Relaxed structures: In2CuMnS4

One point defect at a time was put into In2CuMnS4: S vacancy; In vacancy. The perfect cell has 32 atoms. Its lattice was held, and the atoms relaxed.

A neutral S vacancy in In2CuMnS4 (I-42m), 32-atom cell, spin-polarized, relaxed in r2SCAN:
31
Lattice="-5.7273 -5.7273 0 -5.7273 5.7273 0 0 -5.7273 -11.1977" pbc="T T T"
Mn -2.906 -8.548 -11.171
Cu -5.948 -5.506 -11.097
Mn -3.183 -2.545 -10.637
S -4.395 -7.059 -9.89
S -1.467 -4.261 -9.856
S -7.281 -4.174 -9.746
In -8.642 -6.141 -8.753
In -5.314 -2.813 -8.753
In -5.612 -8.668 -8.352
In -2.786 -5.843 -8.352
S -9.897 -4.444 -6.993
S -7.011 -1.557 -6.993
S -7.047 -7.331 -6.85
S -4.124 -4.408 -6.85
Cu -8.176 -3.279 -6.072
Mn -5.59 -5.865 -5.596
Cu -2.651 -3.076 -5.631
Mn -5.602 -0.125 -5.549
S -7.047 -4.407 -4.482
S -4.078 -1.649 -4.537
S -9.922 -1.533 -4.132
S -7.089 1.362 -4.131
In -5.952 -2.589 -2.943
In -3.138 0.225 -2.943
In -8.642 0.001 -2.612
In -5.729 2.915 -2.612
S -4.439 -4.181 -1.338
S -1.546 -1.288 -1.338
S -7.406 -1.286 -0.873
S -4.441 1.678 -0.873
Cu -6.173 -5.281 -0.413

A neutral S vacancy in In2CuMnS4 (I-42m), 32-atom cell, spin-polarized, relaxed in PBEsol:
31
Lattice="-5.6154 -5.6154 0 -5.6154 5.6154 0 0 -5.6154 -11.0879" pbc="T T T"
Mn -2.827 -8.404 -11.037
Cu -5.744 -5.486 -11.015
Mn -3.09 -2.525 -10.584
S -4.294 -6.937 -9.841
S -1.468 -4.147 -9.778
S -7.086 -4.144 -9.732
In -8.492 -6.048 -8.714
In -5.182 -2.739 -8.714
In -5.521 -8.477 -8.243
In -2.754 -5.71 -8.243
S -9.664 -4.353 -6.916
S -6.877 -1.567 -6.916
S -6.98 -7.117 -6.758
S -4.114 -4.251 -6.758
Cu -8.305 -2.925 -5.681
Mn -5.546 -5.685 -5.57
Mn -5.523 -0.092 -5.62
Cu -2.705 -2.911 -5.531
S -6.951 -4.279 -4.411
S -4.118 -1.498 -4.403
S -9.689 -1.542 -4.333
S -6.956 1.341 -4.234
In -5.787 -2.649 -2.772
In -2.966 0.172 -2.772
In -8.431 -0.049 -2.698
In -5.566 2.815 -2.698
S -4.273 -4.179 -1.25
S -1.436 -1.342 -1.25
S -7.223 -1.34 -0.901
S -4.275 1.608 -0.901
Cu -6.003 -5.228 -0.324

A neutral S vacancy in In2CuMnS4 (I-42m), 32-atom cell, spin-polarized, relaxed in r2SCAN+rVV10:
31
Lattice="-5.6988 -5.6988 0 -5.6988 5.6988 0 0 -5.6988 -11.1389" pbc="T T T"
Mn -2.89 -8.507 -11.137
Cu -5.909 -5.488 -11.03
Mn -3.185 -2.513 -10.558
S -4.375 -7.023 -9.857
S -1.462 -4.237 -9.81
S -7.25 -4.147 -9.692
In -8.615 -6.097 -8.694
In -5.3 -2.783 -8.694
In -5.576 -8.63 -8.313
In -2.768 -5.821 -8.313
S -9.847 -4.421 -6.933
S -6.977 -1.55 -6.933
S -7.012 -7.282 -6.827
S -4.116 -4.385 -6.827
Cu -8.188 -3.21 -5.954
Mn -5.561 -5.837 -5.556
Cu -2.613 -3.086 -5.635
Mn -5.558 -0.141 -5.48
S -4.021 -1.677 -4.521
S -7.011 -4.387 -4.422
S -9.833 -1.565 -4.159
S -7.05 1.351 -4.126
In -5.925 -2.54 -2.935
In -3.158 0.227 -2.935
In -8.593 -0.012 -2.616
In -5.687 2.894 -2.616
S -4.422 -4.158 -1.357
S -1.54 -1.277 -1.357
S -7.375 -1.287 -0.857
S -4.412 1.676 -0.857
Cu -6.141 -5.257 -0.418

A neutral In vacancy in In2CuMnS4 (I-42m), 32-atom cell, spin-polarized, relaxed in r2SCAN:
{"group": "I-4", "cell": {"a": 8.1, "c": 22.395}, "sites": [["Cu", "8g", 0.2431, 0.245, 0.872], ["In", "2a", 0, 0, 0], ["In", "2b", 0, 0, 0.5], ["In", "2c", 0, 0.5, 0.25], ["In", "4e", 0, 0, 0.2409], ["In", "4f", 0, 0.5, 0.5017], ["Mn", "8g", 0.2416, 0.7481, 0.8698], ["S", "8g", 0.0046, 0.7457, 0.0675], ["S", "8g", 0.0079, 0.2568, 0.8161], ["S", "8g", 0.0079, 0.2462, 0.3157], ["S", "8g", 0.0095, 0.7515, 0.5689]]}

A neutral In vacancy in In2CuMnS4 (I-42m), 32-atom cell, spin-polarized, relaxed in PBEsol:
{"group": "I-4", "cell": {"a": 7.941, "c": 22.176}, "sites": [["Cu", "8g", 0.2422, 0.2466, 0.8717], ["In", "2a", 0, 0, 0], ["In", "2b", 0, 0, 0.5], ["In", "2c", 0, 0.5, 0.25], ["In", "4e", 0, 0, 0.2406], ["In", "4f", 0, 0.5, 0.5011], ["Mn", "8g", 0.2426, 0.7486, 0.8702], ["S", "8g", 0.0039, 0.7473, 0.0698], ["S", "8g", 0.005, 0.2636, 0.816], ["S", "8g", 0.0071, 0.2451, 0.3174], ["S", "8g", 0.0079, 0.7512, 0.5706]]}

A neutral In vacancy in In2CuMnS4 (I-42m), 32-atom cell, spin-polarized, relaxed in r2SCAN+rVV10:
{"group": "I-4", "cell": {"a": 8.059, "c": 22.278}, "sites": [["Cu", "8g", 0.242, 0.2449, 0.8718], ["In", "2a", 0, 0, 0], ["In", "2b", 0, 0, 0.5], ["In", "2c", 0, 0.5, 0.25], ["In", "4e", 0, 0, 0.2411], ["In", "4f", 0, 0.5, 0.5013], ["Mn", "8g", 0.2405, 0.747, 0.8694], ["S", "8g", 0.0041, 0.7467, 0.0682], ["S", "8g", 0.0081, 0.2461, 0.3162], ["S", "8g", 0.0083, 0.2603, 0.8147], ["S", "8g", 0.01, 0.751, 0.5691]]}
